Hf2Pt4Se8Te3S (P1)

This crystal was modelled from ZrPt2Se4Te2 (Cm; itself made from PtSe2 by substitution) by replacing Zr by Hf, then replacing 25% of the Te by S in an ordered pattern.

rev-vdW-DF2: plane-wave DFT (VASP), gave the structure

Computing times, on virtual CPUs of a shared AMD EPYC server
Method | k-points | One run
rev-vdW-DF2 (VASP) | 5×5×3 | 3.5 min on 8 CPUs
r2SCAN+D3(BJ) (VASP) | 5×5×3 | 4.5 min on 8 CPUs
One run is the wall time to compute the 18-atom cell from scratch, at fixed geometry with those k-points, plus any analysis of its bands, orbitals and charges, which differs between methods.

The formation energy's elemental references include the S8 molecule. The density of states is a broadened average over interpolated bands, and can be 20% or more from the value at the Fermi level itself.

Property | rev-vdW-DF2
Formation energy (eV/atom) | −0.605
Volume per atom (Å³) | 23.76
Density of states within 0.4 eV of E_F (states/eV per atom) | 0.28

It has no band gap in rev-vdW-DF2, and the states at the Fermi level are mainly Pt d and Se p.

The crystal is triclinic, P1 (No. 1), with a = 7.085 Å, b = 7.087 Å, c = 9.637 Å, α = 94.9°, β = 97.0°, γ = 115.7°. Its sites are Se (0.892, 0.669, 0.106), (0.384, 0.159, 0.105), (0.593, 0.850, 0.902), (0.100, 0.360, 0.904), (0.209, 0.009, 0.435), (0.721, 0.496, 0.439), (0.101, 0.792, 0.776), (0.596, 0.294, 0.787); Hf (0.186, 0.164, 0.703), (0.692, 0.663, 0.702); S (0.451, 0.652, 0.207); Te (0.921, 0.180, 0.204), (0.258, 0.526, 0.554), (0.749, 0.023, 0.556); Pt (0.998, 0.992, 0.980), (0.502, 0.494, 0.991), (0.817, 0.833, 0.325), (0.329, 0.344, 0.324).